Relaxed structures: Al2PAs

One point defect at a time was put into Al2PAs: P vacancy; As vacancy; Li interstitial. The perfect cell has 64 atoms. Its lattice was held, and the atoms relaxed.

A neutral P vacancy in Al2PAs (P-4m2), 64-atom cell, spin-polarized, relaxed in PBEsol (GPAW):
{"group": "I-42m", "cell": {"a": 11.16, "c": 22.306}, "sites": [["Al", "8i", 0.1169, 0.1169, 0.9491], ["Al", "8i", 0.1245, 0.1245, 0.6897], ["Al", "8i", 0.1247, 0.1247, 0.1885], ["Al", "8i", 0.1258, 0.1258, 0.4396], ["Al", "16j", 0.1242, 0.372, 0.811], ["Al", "16j", 0.1247, 0.3751, 0.0607], ["As", "16j", 0.0007, 0.2507, 0.3746], ["As", "16j", 0.0018, 0.2447, 0.8781], ["P", "2b", 0, 0, 0.5], ["P", "4c", 0, 0.5, 0], ["P", "4d", 0, 0.5, 0.25], ["P", "4e", 0, 0, 0.2495], ["P", "8i", 0.2496, 0.2496, 0.001], ["P", "8i", 0.25, 0.25, 0.7494]]}

A neutral As vacancy in Al2PAs (P-4m2), 64-atom cell, spin-polarized, relaxed in PBEsol (GPAW):
{"group": "I-42m", "cell": {"a": 11.16, "c": 22.306}, "sites": [["Al", "8i", 0.1013, 0.1013, 0.935], ["Al", "8i", 0.1246, 0.1246, 0.6848], ["Al", "8i", 0.1269, 0.1269, 0.1869], ["Al", "8i", 0.1294, 0.1294, 0.4359], ["Al", "16j", 0.1243, 0.3744, 0.8161], ["Al", "16j", 0.1254, 0.3719, 0.0634], ["As", "2b", 0, 0, 0.5], ["As", "4c", 0, 0.5, 0], ["As", "4d", 0, 0.5, 0.25], ["As", "4e", 0, 0, 0.2503], ["As", "8i", 0.2372, 0.2372, 0.9968], ["As", "8i", 0.2484, 0.2484, 0.7514], ["P", "16j", 0.0009, 0.2506, 0.6238], ["P", "16j", 0.0025, 0.2475, 0.1247]]}

A neutral Li interstitial in Al2PAs (P-4m2), 64-atom cell, relaxed in PBEsol (GPAW):
{"group": "I-42m", "cell": {"a": 11.16, "c": 22.306}, "sites": [["Al", "8i", 0.1232, 0.1232, 0.5641], ["Al", "8i", 0.1249, 0.1249, 0.8156], ["Al", "8i", 0.125, 0.125, 0.3145], ["Al", "8i", 0.1332, 0.1332, 0.0685], ["Al", "16j", 0.1225, 0.3751, 0.6861], ["Al", "16j", 0.1252, 0.3742, 0.9351], ["As", "8f", 0, 0.2477, 0], ["As", "8g", 0, 0.2511, 0.5], ["As", "16j", 0.0008, 0.2491, 0.2491], ["Li", "2a", 0, 0, 0], ["P", "4e", 0, 0, 0.1228], ["P", "4e", 0, 0, 0.3747], ["P", "8h", 0, 0.5, 0.1246], ["P", "8i", 0.2447, 0.2447, 0.6274], ["P", "8i", 0.2497, 0.2497, 0.3749]]}
